Rb2HgGeSe4 (I-4)

The starting structure is a calculated one from the Alexandria database (agm004763052).

Method
HSE06: hybrid DFT (our DFT code), gave the structure
r2SCAN: meta-GGA DFT (our DFT code), relaxed for itself
r2SCAN+SOC: meta-GGA DFT (our DFT code), at the HSE06 geometry
PET-OMat-S: machine-learned potential, relaxed for itself

Computing times, on virtual CPUs of a shared AMD EPYC server
Method | k-points | One run
HSE06 (our DFT code) | 5×5×5 | 66 s on 6 CPUs
HSE06 (VASP) | 3×3×3 | not given
r2SCAN (our DFT code) | 5×5×5 | 88 s on 1 CPU
mBEEF (VASP) | 5×5×5 | not given
r2SCAN+SOC (our DFT code) | 5×5×5 | 2.2 min on 2 CPUs
N12-SX (VASP) | 3×3×3 | not given
PET-OMat-S | n/a | under 1 s on 1 CPU
One run is the wall time to compute the 8-atom cell from scratch, at fixed geometry with those k-points, plus any analysis of its bands, orbitals and charges, which differs between methods. Semilocal runs correct the energies, forces and stresses of HSE06 (VASP) for a coarse k-mesh, and a single run's time leaves them out.

Structure
data_Rb2HgGeSe4
_symmetry_space_group_name_H-M 'I-4'
_symmetry_Int_Tables_number 82
_cell_length_a 7.755
_cell_length_b 7.755
_cell_length_c 8.794
_cell_angle_alpha 90
_cell_angle_beta 90
_cell_angle_gamma 90
loop_
_atom_site_label
_atom_site_fract_x
_atom_site_fract_y
_atom_site_fract_z
Ge1 0 0.5 0.25
Se1 0.2159 0.3503 0.1124
Rb1 0 0 0
Rb2 0.5 0 0.25
Hg1 0 0 0.5

Hg has 4 Se at 2.68 Å; Ge has 4 Se at 2.37 Å.

Stability
At 0 K, PBEsol in our DFT code finds it unstable against strain.

Properties
Property | HSE06 | r2SCAN | r2SCAN+SOC | PET-OMat-S
Band gap (eV) | 1.95 | 1.45 | 1.46 | n/a
Formation energy (eV/atom) | −0.788 | −0.823 | n/a | −0.695
Volume per atom (Å³) | 33.05 | 32.54 | n/a | 34.20
Harmonic-mean electron mass (m_e) | n/a | 0.331 | 0.335 | n/a
Harmonic-mean hole mass (m_e) | n/a | 0.78 | 0.80 | n/a
Highest TO phonon at Γ (cm⁻¹) | n/a | n/a | n/a | 251

In HSE06 the gap is direct; the valence edge is mainly Se p; the conduction edge is mainly Se p and Se s.